Monoclinic VFe2Pd2Pt4 from first principles

VFe2Pd2Pt4 was derived from VFe2Pd6 (Fmmm) by replacing 66.7% of the Pd by Pt in an ordered pattern.

We optimised the atoms and lattice with plane-wave r2SCAN in our DFT code, keeping the symmetry. For comparison we relaxed it with the machine-learned potential MACE-MPA-0.

Computing times, on virtual CPUs of a shared AMD EPYC server
Method | k-points | One run
r2SCAN (our DFT code) | 10×10×10 | 4 min on 6 CPUs
r2SCAN (VASP) | 10×10×10 | not given
r2SCAN (our DFT code, second run) | 10×10×10 | 3.8 min on 4 CPUs
MACE-MPA-0 | n/a | under 1 s on 1 CPU
One run is the wall time to compute the 9-atom cell from scratch, at fixed geometry with those k-points, plus any analysis of its bands, orbitals and charges, which differs between methods.

r2SCAN tends to overstate a metal's moments. Bulk VFe2Pd2Pt4 was computed with parallel spins. At its relaxed geometry under PBEsol, the lower of two antiparallel starts ends about 15 meV per magnetic atom higher, and no other order was tried.

The crystal is monoclinic, Cm (No. 8), with a = 11.371 Å, b = 3.889 Å, c = 8.146 Å, β = 134.1°. Its sites are V 2a (0.9982, 0, 0.997); Fe 2a (0.3367, 0, 0.672), 2a (0.6653, 0, 0.331); Pt 2a (0.3448, 0, 0.001), 2a (0.3203, 0, 0.332), 2a (0.6759, 0, 0.665), 2a (0.9909, 0, 0.668); Pd 2a (0.6602, 0, 0.000), 2a (0.0077, 0, 0.334).

Property | Method and value
Formation energy (eV/atom) | MACE-MPA-0 gives −0.312
Volume per atom (Å³) | MACE-MPA-0 gives 14.53
Bulk modulus (GPa) | MACE-MPA-0 gives 209

At 0 K, MACE-MPA-0 finds no imaginary vibration in a supercell of 72 atoms. Its r2SCAN energy of mixing from VFe2Pd6 and VFe2Pt6 in the Fmmm structure is −11 meV/atom.